Crystal record: AgGe2P3 (Imm2)

AgGe2P3 was derived from CuGe2P3 (Imm2) by replacing Cu by Ag.

We optimised the atoms and lattice with plane-wave r2SCAN in our DFT code, keeping the symmetry. For comparison we relaxed it with PBEsol (our DFT code), the machine-learned potential PET-OMAD-S and the hybrid HSE06 (our DFT code).

Computing times, on virtual CPUs of a shared AMD EPYC server
Method | k-points | One run
r2SCAN (our DFT code) | 10×10×10 | 2 min on 1 CPU
PBEsol (our DFT code) | 10×10×10 | 70 s on 1 CPU
r2SCAN-L (VASP) | 10×10×10 | not given
MS2 (GPAW) | 10×10×10 | not given
HSE06 (our DFT code) | 10×10×10 | 74 s on 12 CPUs
PET-OMAD-S | n/a | under 1 s on 1 CPU
One run is the wall time to compute the 6-atom cell from scratch, at fixed geometry with those k-points, plus any analysis of its bands, orbitals and charges, which differs between methods.

The formation energy's elemental references include orthorhombic P. HSE06 tends to make a metal's bands too wide and its moments too large, so a GGA is often nearer to measurement. The density of states is a broadened average over interpolated bands, and can be 20% or more from the value at the Fermi level itself.

The crystal is orthorhombic (Imm2). Its primitive cell in POSCAR format:
AgGe2P3
1.0
-3.8238 0 0
0 0 -5.6522
1.9119 -5.8027 -2.8261
P Ag Ge
3 1 2
Direct
0.5 0.736 0
0.1728 0.0918 0.3456
0.8272 0.4374 0.6544
0 0.0131 0
0.3352 0.6804 0.6703
0.6648 0.3507 0.3297

At 0 K, PBEsol finds no imaginary vibration at the zone centre.

Property | r2SCAN | PBEsol | PET-OMAD-S | HSE06
Formation energy (eV/atom) | −0.013 | 0.000 | 0.002 | −0.013
Volume per atom (Å³) | 20.90 | 20.66 | 20.60 | 20.90
Bulk modulus (GPa) | 78 | 78 | 79 | 80
Density of states at E_F (states/eV per atom) | 0.07 | 0.12 | n/a | n/a
Shear modulus (GPa) | 39 | 36 | 34 | 42
Debye temperature from elasticity (K) | 352 | 338 | 326 | 364
Highest phonon at Γ (cm⁻¹) | n/a | 393 | 390 | 418

It has no band gap in r2SCAN.